Relaxed structures: TlTi5Se8

Hydrostatic pressure was applied to TlTi5Se8. The atoms and the lattice relaxed at each pressure.

TlTi5Se8 (C2/m), at 1 GPa, relaxed in PBE:
{"group": "C2/m", "cell": {"a": 18.783, "b": 3.555, "c": 9.169, "beta": 104.35}, "sites": [["Se", "4i", 0.073, 0, 0.6796], ["Se", "4i", 0.086, 0.5, 0.318], ["Se", "4i", 0.1601, 0.5, 0], ["Se", "4i", 0.2425, 0.5, 0.6622], ["Ti", "2d", 0, 0.5, 0.5], ["Ti", "4i", 0.1523, 0, 0.4987], ["Ti", "4i", 0.209, 0, 0.8495], ["Tl", "2a", 0, 0, 0]]}

TlTi5Se8 (C2/m), at 2 GPa, relaxed in PBE:
{"group": "C2/m", "cell": {"a": 18.676, "b": 3.536, "c": 9.107, "beta": 104.19}, "sites": [["Se", "4i", 0.0727, 0, 0.6811], ["Se", "4i", 0.086, 0.5, 0.3161], ["Se", "4i", 0.1594, 0.5, 0.0014], ["Se", "4i", 0.2426, 0.5, 0.6623], ["Ti", "2d", 0, 0.5, 0.5], ["Ti", "4i", 0.1519, 0, 0.4981], ["Ti", "4i", 0.209, 0, 0.8503], ["Tl", "2a", 0, 0, 0]]}

TlTi5Se8 (C2/m), at 3 GPa, relaxed in PBE:
{"group": "C2/m", "cell": {"a": 18.58, "b": 3.518, "c": 9.053, "beta": 104.06}, "sites": [["Se", "4i", 0.0725, 0, 0.6825], ["Se", "4i", 0.0859, 0.5, 0.3144], ["Se", "4i", 0.1588, 0.5, 0.0026], ["Se", "4i", 0.2427, 0.5, 0.6623], ["Ti", "2d", 0, 0.5, 0.5], ["Ti", "4i", 0.1516, 0, 0.4977], ["Ti", "4i", 0.2089, 0, 0.8509], ["Tl", "2a", 0, 0, 0]]}
